Relaxed structures: GaNbO4

Biaxial strain was applied to GaNbO4 in the (001) plane. Positive strain is tensile. Indices refer to the conventional cell of the ordered crystal (Cmmm). On the tetragonal axes of the simpler crystal in which Ga and Nb aren't told apart, (001) is of the type {001}. The atoms and the rest of the lattice relaxed, so that the only stress is the imposed one.

GaNbO4 (Cmmm), relaxed in PBE (VASP):
{"group": "Cmmm", "cell": {"a": 6.547, "b": 6.8, "c": 3.038}, "sites": [["Ga", "2c", 0, 0.5, 0.5], ["Nb", "2a", 0, 0, 0], ["O", "4g", 0.1964, 0.5, 0], ["O", "4j", 0, 0.1911, 0.5]]}

GaNbO4 (Cmmm), +0.5% biaxial strain in the (001) plane, relaxed in PBE (VASP):
{"group": "Cmmm", "cell": {"a": 6.58, "b": 6.834, "c": 3.031}, "sites": [["Ga", "2c", 0, 0.5, 0.5], ["Nb", "2a", 0, 0, 0], ["O", "4g", 0.1966, 0.5, 0], ["O", "4j", 0, 0.1905, 0.5]]}

GaNbO4 (Cmmm), +1% biaxial strain in the (001) plane, relaxed in PBE (VASP):
{"group": "Cmmm", "cell": {"a": 6.612, "b": 6.868, "c": 3.024}, "sites": [["Ga", "2c", 0, 0.5, 0.5], ["Nb", "2a", 0, 0, 0], ["O", "4g", 0.1967, 0.5, 0], ["O", "4j", 0, 0.19, 0.5]]}

GaNbO4 (Cmmm), +1.5% biaxial strain in the (001) plane, relaxed in PBE (VASP):
{"group": "Cmmm", "cell": {"a": 6.645, "b": 6.902, "c": 3.017}, "sites": [["Ga", "2c", 0, 0.5, 0.5], ["Nb", "2a", 0, 0, 0], ["O", "4g", 0.1968, 0.5, 0], ["O", "4j", 0, 0.1893, 0.5]]}

GaNbO4 (Cmmm), +1.5% biaxial strain in the (001) plane, other dimensions held, relaxed in PBE (VASP):
{"group": "Cmmm", "cell": {"a": 6.645, "b": 6.902, "c": 3.038}, "sites": [["Ga", "2c", 0, 0.5, 0.5], ["Nb", "2a", 0, 0, 0], ["O", "4g", 0.1967, 0.5, 0], ["O", "4j", 0, 0.1888, 0.5]]}
